CuFePO4 (Pnma)

The starting structure is that of LiNiPO4 (Pnma), with Ni replaced by Fe, and Li replaced by Cu.

VASP relaxed the atoms and the lattice in PBE+U, with PBE PAW potentials (O, P, Fe_pv, Cu), a 520 eV cutoff, Gaussian smearing of 0.05 eV, U = 5.3 eV on Fe d and 2×4×5 k-points along the computed cell's own vectors. r2SCAN was run once at that geometry, with no U, from the same starting spins. The spins are collinear and spin–orbit coupling is left out, so no moment has an orbital part. An atom's moment is the part within a sphere round it, so the atoms' moments needn't add up to the cell's. In a test, such moments on V to Ni lay typically 0.2 to 0.4 μB from measured ordered moments. In a test, a search of spin orders like the one below ended with antiparallel spins for three in four known antiferromagnets, and with parallel ones for seven in eight ferromagnets.

Computing times, on virtual CPUs of a shared Intel Xeon server
Method | k-points | Work | Runs | Total CPU time
PBE+U (VASP) | 2×4×5 | 1 cell of 28 atoms, relaxed | 7 | 53 h
r2SCAN (VASP) | 2×4×5 | 1 cell of 28 atoms, fixed geometry | 1 | 3.6 h
A total includes any relaxation, mostly from another method's geometry, and further runs for band edges, spin states, other properties or references, whose cells and meshes can differ.

A machine-learned potential finds that the relaxed structure, once disturbed, distorts and gains about 16 meV per atom or more. The atoms moved far, or the cell changed much in shape, as it relaxed. So its bonds may not be those of the starting structure. The PBE+U formation energy is against the pure elements, each relaxed by the same method but with no U on Fe. It includes the fitted corrections of Wang et al. (2021) that the Materials Project uses: −0.687 eV for each O and −2.256 eV for each Fe. In a test on known compounds, such values lay typically 0.05 eV per atom from measured enthalpies, and over 0.18 in one case of ten. It doesn't show whether the crystal is stable against other compounds.

The crystal is orthorhombic, Pnma (No. 62), with a = 12.826 Å, b = 6.223 Å, c = 4.842 Å. These and the sites are of the conventional cell, and the computed one has 28 atoms.

Element | Site | Position | Spin moment in PBE+U (μB) | Spin moment in r2SCAN (μB)
O | 4c | 0.4883, 1/4, 0.2208 | 0.04 | 0.07
O | 4c | 0.0708, 1/4, 0.7574 | 0.04 | 0.08
O | 8d | 0.1553, 0.0481, 0.3444 | 0.02 | 0.03
P | 4c | 0.0970, 1/4, 0.4409 | 0.01 | 0.00
Fe | 4a | 0, 0, 0 | 3.75 | 3.64
Cu | 4c | 0.1584, 3/4, 0.3776 | 0.02 | 0.04

Net spin moment of the 28-atom cell: PBE+U gives 16.00 μB, r2SCAN gives 16.00 μB
Formation energy: PBE+U gives −1.894 eV/atom
Volume: PBE+U gives 13.80 Å³ per atom

In PBE+U the state given has parallel spins, and a gap at the computed k-points. Its spins started with sizes of 5 μB on Fe and 1 μB on Cu. The crystal was first relaxed from a start with parallel spins, and two other patterns of signs were then tried at that geometry. The first state is the one given. The nearest other had antiparallel spins that cancel, and lay within 1 meV per atom of Fe of it, above or below. So small a difference leaves the true order open. The relaxation kept the symmetry of the atoms and their starting spins. Any distortions of under 0.02 Å were then averaged out.